Relaxed structures: In3Ga2Al3P8

Biaxial strain was applied to In3Ga2Al3P8 in the (001) plane. Positive strain is tensile. Indices refer to the conventional cell of the ordered crystal (Cm). The atoms and the rest of the lattice relaxed, so that the only stress is the imposed one.

In3Ga2Al3P8 (Cm), -1.5% biaxial strain in the (001) plane, relaxed in r2SCAN (VASP):
{"group": "Cm", "cell": {"a": 25.664, "b": 3.914, "c": 6.966, "beta": 95.3}, "sites": [["Al", "2a", 0.2495, 0, 0.7547], ["Al", "2a", 0.3722, 0.5, 0.6305], ["Al", "2a", 0.3787, 0, 0.1197], ["Ga", "2a", 0.0009, 0, 0.9972], ["Ga", "2a", 0.1253, 0.5, 0.8777], ["In", "2a", 0.1252, 0, 0.3793], ["In", "2a", 0.2548, 0.5, 0.2506], ["In", "2a", 0.4958, 0, 0.5054], ["P", "2a", 0.0276, 0, 0.3278], ["P", "2a", 0.0329, 0.5, 0.8554], ["P", "2a", 0.157, 0, 0.7348], ["P", "2a", 0.1571, 0.5, 0.2028], ["P", "2a", 0.28, 0.5, 0.6109], ["P", "2a", 0.2876, 0, 0.0739], ["P", "2a", 0.3971, 0, 0.4658], ["P", "2a", 0.4084, 0.5, 0.9636]]}

In3Ga2Al3P8 (Cm), -1.5% biaxial strain in the (001) plane, relaxed in PBEsol (VASP):
{"group": "Cm", "cell": {"a": 25.596, "b": 3.907, "c": 6.95, "beta": 95.3}, "sites": [["Al", "2a", 0.121, 0.5, 0.8802], ["Al", "2a", 0.1277, 0, 0.3691], ["Al", "2a", 0.2508, 0.5, 0.2459], ["Ga", "2a", 0.3749, 0, 0.1222], ["Ga", "2a", 0.499, 0.5, 0.0026], ["In", "2a", 0.0042, 0.5, 0.4943], ["In", "2a", 0.2451, 0, 0.7497], ["In", "2a", 0.3747, 0.5, 0.6206], ["P", "2a", 0.0914, 0, 0.0364], ["P", "2a", 0.1029, 0.5, 0.5342], ["P", "2a", 0.2124, 0.5, 0.9262], ["P", "2a", 0.2202, 0, 0.39], ["P", "2a", 0.3428, 0, 0.7971], ["P", "2a", 0.3435, 0.5, 0.2652], ["P", "2a", 0.4672, 0, 0.1445], ["P", "2a", 0.4724, 0.5, 0.6718]]}

In3Ga2Al3P8 (Cm), -0.75% biaxial strain in the (001) plane, relaxed in r2SCAN (VASP):
{"group": "Cm", "cell": {"a": 25.86, "b": 3.944, "c": 6.932, "beta": 95.16}, "sites": [["Al", "2a", 0.2495, 0, 0.7541], ["Al", "2a", 0.3721, 0.5, 0.6303], ["Al", "2a", 0.3785, 0, 0.1194], ["Ga", "2a", 0.0008, 0, 0.9967], ["Ga", "2a", 0.1252, 0.5, 0.8771], ["In", "2a", 0.125, 0, 0.3784], ["In", "2a", 0.2545, 0.5, 0.2495], ["In", "2a", 0.4957, 0, 0.5044], ["P", "2a", 0.0277, 0, 0.3286], ["P", "2a", 0.033, 0.5, 0.8557], ["P", "2a", 0.1572, 0, 0.7352], ["P", "2a", 0.1572, 0.5, 0.2035], ["P", "2a", 0.2802, 0.5, 0.6114], ["P", "2a", 0.2877, 0, 0.0745], ["P", "2a", 0.3973, 0, 0.4668], ["P", "2a", 0.4084, 0.5, 0.9644]]}

In3Ga2Al3P8 (Cm), -0.75% biaxial strain in the (001) plane, relaxed in PBEsol (VASP):
{"group": "Cm", "cell": {"a": 25.791, "b": 3.937, "c": 6.914, "beta": 95.16}, "sites": [["Al", "2a", 0.1212, 0.5, 0.8805], ["Al", "2a", 0.1279, 0, 0.3692], ["Al", "2a", 0.2509, 0.5, 0.2465], ["Ga", "2a", 0.375, 0, 0.1229], ["Ga", "2a", 0.4991, 0.5, 0.0033], ["In", "2a", 0.0043, 0.5, 0.4953], ["In", "2a", 0.2453, 0, 0.7508], ["In", "2a", 0.3749, 0.5, 0.6217], ["P", "2a", 0.0913, 0, 0.0355], ["P", "2a", 0.1026, 0.5, 0.5331], ["P", "2a", 0.2123, 0.5, 0.9256], ["P", "2a", 0.22, 0, 0.3892], ["P", "2a", 0.3427, 0, 0.7965], ["P", "2a", 0.3433, 0.5, 0.2647], ["P", "2a", 0.4671, 0, 0.1442], ["P", "2a", 0.4722, 0.5, 0.6711]]}

In3Ga2Al3P8 (Cm), +0.75% biaxial strain in the (001) plane, relaxed in r2SCAN (VASP):
{"group": "Cm", "cell": {"a": 26.25, "b": 4.004, "c": 6.868, "beta": 94.91}, "sites": [["Al", "2a", 0.1219, 0.5, 0.8813], ["Al", "2a", 0.1281, 0, 0.3703], ["Al", "2a", 0.2505, 0.5, 0.2472], ["Ga", "2a", 0.375, 0, 0.1238], ["Ga", "2a", 0.4994, 0.5, 0.0037], ["In", "2a", 0.0046, 0.5, 0.4969], ["In", "2a", 0.2459, 0, 0.7529], ["In", "2a", 0.3753, 0.5, 0.6234], ["P", "2a", 0.0914, 0, 0.0344], ["P", "2a", 0.1023, 0.5, 0.5317], ["P", "2a", 0.2121, 0.5, 0.9247], ["P", "2a", 0.2195, 0, 0.3878], ["P", "2a", 0.3424, 0.5, 0.2641], ["P", "2a", 0.3426, 0, 0.7951], ["P", "2a", 0.4668, 0, 0.1433], ["P", "2a", 0.472, 0.5, 0.6694]]}

In3Ga2Al3P8 (Cm), +0.75% biaxial strain in the (001) plane, relaxed in PBEsol (VASP):
{"group": "Cm", "cell": {"a": 26.18, "b": 3.996, "c": 6.845, "beta": 94.89}, "sites": [["Al", "2a", 0.1216, 0.5, 0.8813], ["Al", "2a", 0.1281, 0, 0.3697], ["Al", "2a", 0.2509, 0.5, 0.2476], ["Ga", "2a", 0.3752, 0, 0.1242], ["Ga", "2a", 0.4992, 0.5, 0.0042], ["In", "2a", 0.0046, 0.5, 0.4971], ["In", "2a", 0.2458, 0, 0.7529], ["In", "2a", 0.3753, 0.5, 0.6237], ["P", "2a", 0.0911, 0, 0.034], ["P", "2a", 0.1022, 0.5, 0.5312], ["P", "2a", 0.2121, 0.5, 0.9244], ["P", "2a", 0.2197, 0, 0.3879], ["P", "2a", 0.3425, 0, 0.7952], ["P", "2a", 0.3429, 0.5, 0.264], ["P", "2a", 0.4668, 0, 0.1434], ["P", "2a", 0.4719, 0.5, 0.6693]]}

In3Ga2Al3P8 (Cm), +1.5% biaxial strain in the (001) plane, relaxed in r2SCAN (VASP):
{"group": "Cm", "cell": {"a": 26.446, "b": 4.033, "c": 6.838, "beta": 94.81}, "sites": [["Al", "2a", 0.122, 0.5, 0.8817], ["Al", "2a", 0.1282, 0, 0.3705], ["Al", "2a", 0.2505, 0.5, 0.2478], ["Ga", "2a", 0.375, 0, 0.1243], ["Ga", "2a", 0.4995, 0.5, 0.0039], ["In", "2a", 0.0047, 0.5, 0.4977], ["In", "2a", 0.2461, 0, 0.7539], ["In", "2a", 0.3755, 0.5, 0.6243], ["P", "2a", 0.0914, 0, 0.0338], ["P", "2a", 0.1021, 0.5, 0.5309], ["P", "2a", 0.2121, 0.5, 0.9242], ["P", "2a", 0.2194, 0, 0.3874], ["P", "2a", 0.3423, 0.5, 0.2637], ["P", "2a", 0.3426, 0, 0.7944], ["P", "2a", 0.4667, 0, 0.143], ["P", "2a", 0.4719, 0.5, 0.6685]]}

In3Ga2Al3P8 (Cm), +1.5% biaxial strain in the (001) plane, relaxed in PBEsol (VASP):
{"group": "Cm", "cell": {"a": 26.375, "b": 4.026, "c": 6.813, "beta": 94.78}, "sites": [["Al", "2a", 0.2491, 0, 0.7518], ["Al", "2a", 0.3718, 0.5, 0.6301], ["Al", "2a", 0.3782, 0, 0.1184], ["Ga", "2a", 0.0007, 0, 0.9955], ["Ga", "2a", 0.1248, 0.5, 0.8752], ["In", "2a", 0.1246, 0, 0.3754], ["In", "2a", 0.254, 0.5, 0.246], ["In", "2a", 0.4953, 0, 0.5022], ["P", "2a", 0.0282, 0, 0.3316], ["P", "2a", 0.0333, 0.5, 0.857], ["P", "2a", 0.1573, 0, 0.7364], ["P", "2a", 0.1575, 0.5, 0.2055], ["P", "2a", 0.2804, 0.5, 0.6126], ["P", "2a", 0.2879, 0, 0.0762], ["P", "2a", 0.398, 0, 0.4697], ["P", "2a", 0.409, 0.5, 0.9667]]}

In3Ga2Al3P8 (Cm), +1.5% biaxial strain in the (001) plane, other dimensions held, relaxed in r2SCAN (VASP):
{"group": "Cm", "cell": {"a": 26.446, "b": 4.033, "c": 6.9, "beta": 95.1}, "sites": [["Al", "2a", 0.1221, 0.5, 0.8811], ["Al", "2a", 0.1281, 0, 0.3704], ["Al", "2a", 0.2504, 0.5, 0.2473], ["Ga", "2a", 0.375, 0, 0.124], ["Ga", "2a", 0.4995, 0.5, 0.0037], ["In", "2a", 0.0045, 0.5, 0.4977], ["In", "2a", 0.246, 0, 0.7532], ["In", "2a", 0.3753, 0.5, 0.6241], ["P", "2a", 0.0916, 0, 0.0339], ["P", "2a", 0.1021, 0.5, 0.5313], ["P", "2a", 0.2123, 0.5, 0.924], ["P", "2a", 0.2194, 0, 0.3878], ["P", "2a", 0.3424, 0.5, 0.2642], ["P", "2a", 0.3427, 0, 0.7949], ["P", "2a", 0.4669, 0, 0.1433], ["P", "2a", 0.4719, 0.5, 0.6692]]}

In3Ga2Al3P8 (Cm), +1.5% biaxial strain in the (001) plane, other dimensions held, relaxed in PBEsol (VASP):
{"group": "Cm", "cell": {"a": 26.375, "b": 4.026, "c": 6.88, "beta": 95.1}, "sites": [["Al", "2a", 0.2492, 0, 0.7523], ["Al", "2a", 0.3719, 0.5, 0.6299], ["Al", "2a", 0.3782, 0, 0.1188], ["Ga", "2a", 0.0007, 0, 0.9959], ["Ga", "2a", 0.1249, 0.5, 0.8758], ["In", "2a", 0.1247, 0, 0.3758], ["In", "2a", 0.254, 0.5, 0.2468], ["In", "2a", 0.4956, 0, 0.5022], ["P", "2a", 0.0282, 0, 0.3309], ["P", "2a", 0.0331, 0.5, 0.8567], ["P", "2a", 0.1572, 0, 0.736], ["P", "2a", 0.1574, 0.5, 0.2052], ["P", "2a", 0.2804, 0.5, 0.612], ["P", "2a", 0.2877, 0, 0.0763], ["P", "2a", 0.3981, 0, 0.469], ["P", "2a", 0.4088, 0.5, 0.9663]]}
